Triclinic CuAgAl2Te4 from first principles

CuAgAl2Te4 was modelled from CuAlTe2 (I-42d) by replacing 50% of the Cu by Ag in an ordered pattern, then rearranging the Al and Ag atoms into a pattern of space group P1.

Method
The geometry is from r2SCAN (VASP, 500 eV cutoff). Single-point runs followed with the hybrid HSE06 (VASP). Values from PBEsol (VASP) follow a separate relaxation.

Computing times, on virtual CPUs of a shared Intel Xeon server
Method | k-points | One run
r2SCAN (VASP) | 4×4×3 | not given
r2SCAN (GPAW) | 4×4×3 | 21 min on 8 CPUs
PBEsol (VASP) | 4×4×3 | not given
MS2 (GPAW) | 4×4×3 | 14 min on 4 CPUs
HSE06 (VASP) | 2×2×2 | not given
sX-LDA (VASP) | 2×2×2 | not given
One run is the wall time to compute the 16-atom cell from scratch, at fixed geometry with those k-points, plus any analysis of its bands, orbitals and charges, which differs between methods.

Spin-orbit coupling is left out of the properties listed below, though the crystal holds Te.

Properties
Method | Band gap (eV) | Formation energy (eV/atom) | Volume per atom (Å³) | Harmonic-mean electron mass (m_e)
r2SCAN | 0.38 | −0.376 | 29.17 | 0.142
HSE06 | 0.77 | n/a | n/a | n/a
PBEsol | 0.05 | −0.243 | 28.55 | n/a

In r2SCAN the gap is direct in this ordered cell; the valence edge is mainly Te p and Cu d; the conduction edge is mainly Al s and Te s.

Stability
At 0 K, the machine-learned potential PET-MAD-S 1.6 finds no imaginary vibration at the zone centre. In r2SCAN another ordering, of space group C2, lies 52 meV/atom lower.

Structure
Triclinic, P1 (No. 1), with a = 7.530 Å, b = 7.537 Å, c = 8.726 Å, α = 90.1°, β = 90.1°, γ = 109.5°
Al (0.973, 0.500, 0.747), (0.525, 0.996, 0.252), (0.507, 0.509, 0.001), (0.508, 0.009, 0.746)
Ag (0.996, 0.998, 0.502), (0.995, 0.498, 0.249)
Cu (0.995, 0.002, 0.997), (0.505, 0.494, 0.506)
Te (0.365, 0.621, 0.747), (0.881, 0.116, 0.237), (0.364, 0.123, 0.001), (0.862, 0.616, 0.506), (0.877, 0.130, 0.762), (0.387, 0.620, 0.256), (0.386, 0.126, 0.496), (0.874, 0.641, 0.994)